Relaxed structures: CuSbSe

Films of CuSbSe with (100) faces were cut to different thicknesses. Each has the bulk's composition, and bare surfaces. Indices refer to the conventional cell of the ordered crystal (Pmn21). The in-plane lattice was held at the bulk's, and all atoms relaxed.

The (100) surface of CuSbSe (Pmn21), 3.8 Å film, relaxed in r2SCAN (VASP):
6
Lattice="5.2675 0 0 0 6.3361 0 0 0 14.9127" pbc="T T F"
Se 5.121 5.087 6.121
Sb 1.69 0.95 6.862
Cu 1.301 3.486 7.088
Cu 3.966 0.318 7.825
Sb 3.578 4.118 8.051
Se 0.147 1.919 8.792

The (100) surface of CuSbSe (Pmn21), 3.8 Å film, relaxed in PBEsol (VASP):
6
Lattice="5.1873 0 0 0 6.2514 0 0 0 14.9127" pbc="T T F"
Se 5.035 5.054 6.085
Sb 1.68 0.915 6.882
Cu 1.196 3.427 7.101
Cu 3.992 0.302 7.812
Sb 3.507 4.041 8.031
Se 0.152 1.928 8.828

The (100) surface of CuSbSe (Pmn21), 5.7 Å film, relaxed in r2SCAN (VASP):
9
Lattice="5.2675 0 0 0 6.3361 0 0 0 16.8254" pbc="T T F"
Se 0.349 5.507 6.404
Sb 2.284 0.876 6.899
Cu 1.123 3.306 6.861
Se 4.866 2.246 8.413
Sb 2.962 3.98 8.413
Cu 4.311 6.134 8.413
Sb 2.284 0.876 9.926
Cu 1.123 3.306 9.964
Se 0.349 5.507 10.421

The (100) surface of CuSbSe (Pmn21), 5.7 Å film, relaxed in PBEsol (VASP):
9
Lattice="5.1873 0 0 0 6.2514 0 0 0 16.8254" pbc="T T F"
Se 0.312 5.433 6.392
Cu 1.092 3.261 6.83
Sb 2.275 0.877 6.905
Se 4.819 2.194 8.413
Sb 2.895 3.931 8.413
Cu 4.279 6.045 8.413
Sb 2.275 0.877 9.921
Cu 1.092 3.261 9.995
Se 0.312 5.433 10.433

The (100) surface of CuSbSe (Pmn21), 7.7 Å film, relaxed in r2SCAN (VASP):
12
Lattice="5.2675 0 0 0 6.3361 0 0 0 18.7381" pbc="T T F"
Se 0.535 5.47 6.322
Sb 2.337 0.905 6.854
Cu 1.246 3.338 7.072
Cu 4.357 6.16 8.173
Se 4.922 2.32 8.531
Sb 2.964 4.021 8.887
Sb 2.303 0.853 9.852
Se 0.346 5.488 10.207
Cu 0.911 2.992 10.565
Cu 4.021 0.17 11.667
Sb 2.93 4.073 11.884
Se 4.733 2.302 12.416

The (100) surface of CuSbSe (Pmn21), 7.7 Å film, relaxed in PBEsol (VASP):
12
Lattice="5.1873 0 0 0 6.2514 0 0 0 18.7381" pbc="T T F"
Se 0.517 5.395 6.288
Sb 2.322 0.918 6.863
Cu 1.214 3.299 7.047
Cu 4.327 6.068 8.149
Se 4.875 2.256 8.537
Sb 2.889 3.981 8.888
Sb 2.299 0.855 9.85
Se 0.313 5.382 10.201
Cu 0.86 2.942 10.589
Cu 3.973 0.174 11.691
Sb 2.865 4.044 11.875
Se 4.671 2.269 12.45

The (100) surface of CuSbSe (Pmn21), 9.6 Å film, relaxed in r2SCAN (VASP):
15
Lattice="5.2675 0 0 0 6.3361 0 0 0 20.6508" pbc="T T F"
Sb 2.32 0.896 6.54
Se 0.407 5.494 6.501
Cu 1.19 3.24 6.907
Cu 4.094 6.316 8.345
Se 4.895 2.316 8.475
Sb 2.923 3.993 8.553
Sb 2.395 0.783 10.325
Cu 1.124 3.129 10.325
Se 0.277 5.531 10.325
Sb 2.923 3.993 12.098
Se 4.895 2.316 12.176
Cu 4.094 6.316 12.306
Cu 1.19 3.24 13.744
Sb 2.32 0.896 14.111
Se 0.407 5.494 14.15

The (100) surface of CuSbSe (Pmn21), 9.6 Å film, relaxed in PBEsol (VASP):
15
Lattice="5.1873 0 0 0 6.2514 0 0 0 20.6508" pbc="T T F"
Se 0.371 5.424 6.499
Sb 2.314 0.902 6.584
Cu 1.152 3.209 6.887
Cu 4.073 6.213 8.346
Se 4.839 2.266 8.482
Sb 2.843 3.954 8.578
Sb 2.412 0.789 10.325
Cu 1.066 3.075 10.325
Se 0.246 5.434 10.325
Sb 2.843 3.954 12.073
Se 4.839 2.266 12.169
Cu 4.073 6.213 12.305
Cu 1.152 3.209 13.764
Sb 2.314 0.902 14.066
Se 0.371 5.424 14.152
